Relaxed structures: Ti3Pb

Films of Ti3Pb with (0001) faces were cut to different thicknesses. Each has the bulk's composition, and bare surfaces. The in-plane lattice was held at the bulk's, and all atoms relaxed.

Ti3Pb (P63/mmc), relaxed in r2SCAN (VASP):
{"group": "P6_3/mmc", "cell": {"a": 5.956, "c": 4.801}, "sites": [["Pb", "2d", "1/3", "2/3", 0.75], ["Ti", "6h", 0.1619, 0.3238, 0.25]]}

The (0001) surface of Ti3Pb (P63/mmc), 4.7 Å film, relaxed in r2SCAN (VASP):
8
Lattice="5.9552 0 0 -2.9776 5.1574 0 0 0 15.3714" pbc="T T F"
Pb 2.978 1.719 6.065
Ti 0 1.814 6.691
Ti -1.407 4.251 6.691
Ti 1.407 4.251 6.691
Ti 1.571 0.907 8.68
Ti 4.385 0.907 8.68
Ti 2.978 3.344 8.68
Pb 0 3.438 9.306

The (0001) surface of Ti3Pb (P63/mmc), 7.1 Å film, relaxed in r2SCAN (VASP):
12
Lattice="5.9552 0 0 -2.9776 5.1574 0 0 0 17.7429" pbc="T T F"
Pb 2.978 1.719 6.128
Ti 0 1.667 6.573
Ti -1.534 4.324 6.573
Ti 1.534 4.324 6.573
Ti 1.497 0.864 8.871
Ti 4.458 0.864 8.871
Pb 0 3.438 8.871
Ti 2.978 3.429 8.871
Ti 0 1.667 11.17
Ti -1.534 4.324 11.17
Ti 1.534 4.324 11.17
Pb 2.978 1.719 11.615

The (0001) surface of Ti3Pb (P63/mmc), 9.5 Å film, relaxed in r2SCAN (VASP):
16
Lattice="5.9552 0 0 -2.9776 5.1574 0 0 0 20.1143" pbc="T T F"
Pb 2.978 1.719 6.099
Ti 0 1.724 6.579
Ti -1.484 4.295 6.579
Ti 1.484 4.295 6.579
Ti 1.453 0.839 8.762
Ti 4.503 0.839 8.762
Ti 2.978 3.48 8.762
Pb 0 3.438 8.952
Pb 2.978 1.719 11.162
Ti 0 1.677 11.352
Ti -1.525 4.319 11.352
Ti 1.525 4.319 11.352
Ti 1.493 0.862 13.535
Ti 4.462 0.862 13.535
Ti 2.978 3.433 13.535
Pb 0 3.438 14.015
